Relaxed structures: H2MgO2

One point defect at a time was put into H2MgO2: H vacancy; O vacancy; Mg vacancy. The perfect cell has 45 atoms. Its lattice was held, and the atoms relaxed.

H2MgO2 (P-3m1), relaxed in r2SCAN+rVV10:
{"group": "P-3m1", "cell": {"a": 3.134, "c": 4.611}, "sites": [["H", "2d", "1/3", "2/3", 0.4334], ["Mg", "1a", 0, 0, 0], ["O", "2d", "1/3", "2/3", 0.2249]]}

A neutral H vacancy in H2MgO2 (P-3m1), 45-atom cell, spin-polarized, relaxed in r2SCAN+rVV10:
44
Lattice="0 5.4282 4.6113 -4.701 2.7141 -4.6113 -4.701 -2.7141 4.6113" pbc="T T T"
Mg -4.698 2.723 -4.595
H -6.194 1.943 -1.996
H -3.251 1.851 -1.997
O -6.256 1.82 -1.044
O -3.148 1.811 -1.041
O -4.697 4.529 -0.989
Mg -3.13 0.009 0
Mg -4.698 2.687 0.038
O -7.834 0.911 1.026
O -4.704 0.891 1.037
O -1.555 0.921 1.032
O -6.271 3.639 1.011
O -3.118 3.627 1.015
O -4.706 6.294 0.995
H -4.748 6.132 1.944
H -4.747 0.782 1.991
H -7.906 1.014 1.981
H -1.439 1.085 1.974
H -3.001 3.656 1.97
H -6.328 3.751 1.966
H -4.643 -1.026 2.578
H -3.225 1.793 2.611
H -6.208 1.881 2.611
H -4.631 4.362 2.631
H -8.012 4.506 2.618
H -1.43 4.593 2.616
O -4.695 -0.914 3.531
O -6.245 1.825 3.571
O -3.161 1.817 3.57
O -7.839 4.534 3.564
O -4.693 4.512 3.578
O -1.567 4.544 3.567
Mg -6.26 -0.003 4.551
Mg -3.139 -0.004 4.581
Mg -7.785 2.735 4.595
Mg -1.619 2.74 4.564
Mg -6.268 5.436 4.581
Mg -4.7 2.708 4.66
O -6.266 3.636 5.65
O -4.703 0.869 5.658
O -3.128 3.627 5.653
H -4.729 0.569 6.573
H -2.992 3.618 6.605
H -6.349 3.71 6.604

A neutral H vacancy in H2MgO2 (P-3m1), 45-atom cell, spin-polarized, relaxed in rVV10:
44
Lattice="0 5.5036 4.6798 -4.7663 2.7518 -4.6798 -4.7663 -2.7518 4.6798" pbc="T T T"
H -3.289 1.871 -2.012
H -6.293 1.976 -2.013
O -3.191 1.84 -1.045
O -6.345 1.852 -1.049
O -4.761 4.601 -0.986
Mg -9.53 0.012 0.012
Mg -3.175 0.012 0.004
Mg -4.763 2.739 0.034
O -7.945 0.92 1.033
O -4.772 0.908 1.039
O -1.571 0.932 1.042
O -6.365 3.688 1.023
O -3.155 3.673 1.029
O -4.773 6.38 0.999
H -4.822 0.809 2.005
H -8.018 1.02 1.998
H -1.444 1.102 1.993
H -3.039 3.693 1.994
H -6.408 3.813 1.987
H -4.82 6.2 1.956
H -4.7 -1.025 2.628
H -3.273 1.807 2.663
H -6.298 1.91 2.665
H -4.681 4.42 2.682
H -8.119 4.559 2.669
H -1.464 4.661 2.666
O -4.76 -0.925 3.593
O -6.329 1.848 3.635
O -3.21 1.839 3.633
O -7.948 4.598 3.625
O -4.756 4.576 3.638
O -1.592 4.612 3.629
Mg -6.345 -0.003 4.619
Mg -1.642 2.774 4.616
Mg -6.355 5.513 4.644
Mg -3.185 -0.005 4.655
Mg -4.766 2.745 4.734
Mg -7.895 2.768 4.656
O -4.768 0.878 5.739
O -6.354 3.687 5.72
O -3.17 3.677 5.725
H -4.798 0.577 6.667
H -3.035 3.657 6.688
H -6.428 3.763 6.687

A neutral O vacancy in H2MgO2 (P-3m1), 45-atom cell, relaxed in r2SCAN+rVV10:
{"group": "R3m", "cell": {"a": 9.402, "c": 13.834}, "sites": [["H", "3a", 0, 0, 0.1444], ["H", "3a", 0, 0, 0.4111], ["H", "3a", 0, 0, 0.7393], ["H", "9b", 0.1853, 0.0927, 0.0288], ["H", "9b", 0.2209, 0.1105, 0.3645], ["H", "9b", 0.2212, 0.4424, 0.3659], ["H", "18c", 0.0107, 0.3383, 0.7436], ["Mg", "9b", 0.1085, 0.5542, 0.8898], ["Mg", "9b", 0.1103, 0.5551, 0.2217], ["Mg", "9b", 0.1107, 0.2214, 0.8855], ["O", "3a", 0, 0, 0.4805], ["O", "3a", 0, 0, 0.8088], ["O", "9b", 0.2192, 0.1096, 0.962], ["O", "9b", 0.221, 0.1105, 0.2949], ["O", "9b", 0.2218, 0.1109, 0.6298], ["O", "18c", 0.0007, 0.3321, 0.1463]]}

A neutral O vacancy in H2MgO2 (P-3m1), 45-atom cell, relaxed in rVV10:
{"group": "R3m", "cell": {"a": 9.533, "c": 14.039}, "sites": [["H", "3a", 0, 0, 0.1453], ["H", "3a", 0, 0, 0.4121], ["H", "3a", 0, 0, 0.7402], ["H", "9b", 0.1876, 0.0938, 0.0282], ["H", "9b", 0.2204, 0.1102, 0.3633], ["H", "9b", 0.2214, 0.4427, 0.3651], ["H", "18c", 0.0094, 0.338, 0.7446], ["Mg", "9b", 0.1087, 0.5544, 0.8896], ["Mg", "9b", 0.1103, 0.5551, 0.2219], ["Mg", "9b", 0.1107, 0.2214, 0.8856], ["O", "3a", 0, 0, 0.4813], ["O", "3a", 0, 0, 0.8094], ["O", "9b", 0.2191, 0.1096, 0.9614], ["O", "9b", 0.2207, 0.1103, 0.2941], ["O", "9b", 0.222, 0.111, 0.6292], ["O", "18c", 0.0006, 0.3321, 0.147]]}

A neutral Mg vacancy in H2MgO2 (P-3m1), 45-atom cell, spin-polarized, relaxed in r2SCAN+rVV10:
{"group": "R-3m", "cell": {"a": 9.402, "c": 13.834}, "sites": [["H", "18h", 0.101, 0.202, 0.1431], ["H", "18h", 0.1027, 0.5514, 0.1436], ["H", "18h", 0.1043, 0.5522, 0.4787], ["Mg", "6c", 0, 0, 0.3343], ["Mg", "18f", 0, 0.3337, 0], ["O", "18h", 0.08, 0.54, 0.7471], ["O", "18h", 0.1105, 0.2211, 0.4074], ["O", "18h", 0.1108, 0.2215, 0.7428]]}

A neutral Mg vacancy in H2MgO2 (P-3m1), 45-atom cell, spin-polarized, relaxed in rVV10:
{"group": "R-3m", "cell": {"a": 9.533, "c": 14.039}, "sites": [["H", "18h", 0.1008, 0.2016, 0.1416], ["H", "18h", 0.1019, 0.5509, 0.1425], ["H", "18h", 0.1045, 0.5523, 0.478], ["Mg", "6c", 0, 0, 0.3342], ["Mg", "18f", 0, 0.3332, 0], ["O", "18h", 0.0776, 0.5388, 0.7468], ["O", "18h", 0.1105, 0.221, 0.4066], ["O", "18h", 0.1108, 0.2215, 0.7423]]}
